Relaxed structures: ThPd3

In ThPd3, a fraction x of the Th atoms was replaced by Hf. Every composition used one cell of 16 atoms with 4 of these sites, and the atoms and the lattice relaxed.

HfTh3Pd12 (P-3m1), relaxed in PBEsol:
{"group": "P-3m1", "cell": {"a": 5.768, "c": 9.613}, "sites": [["Hf", "1b", 0, 0, 0.5], ["Pd", "3e", 0, 0.5, 0], ["Pd", "3f", 0, 0.5, 0.5], ["Pd", "6i", 0.1711, 0.3422, 0.7425], ["Th", "1a", 0, 0, 0], ["Th", "2d", "1/3", "2/3", 0.2546]]}

ThHfPd6 (P63/mmc), relaxed in PBEsol:
{"group": "P6_3/mmc", "cell": {"a": 5.707, "c": 9.492}, "sites": [["Hf", "2c", "1/3", "2/3", 0.25], ["Pd", "6g", 0, 0.5, 0], ["Pd", "6h", 0.1741, 0.3483, 0.75], ["Th", "2a", 0, 0, 0]]}

ThHf3Pd12 (P-3m1), relaxed in PBEsol:
{"group": "P-3m1", "cell": {"a": 5.647, "c": 9.329}, "sites": [["Hf", "1a", 0, 0, 0], ["Hf", "2d", "1/3", "2/3", 0.2463], ["Pd", "3e", 0, 0.5, 0], ["Pd", "3f", 0, 0.5, 0.5], ["Pd", "6i", 0.1713, 0.3426, 0.7564], ["Th", "1b", 0, 0, 0.5]]}
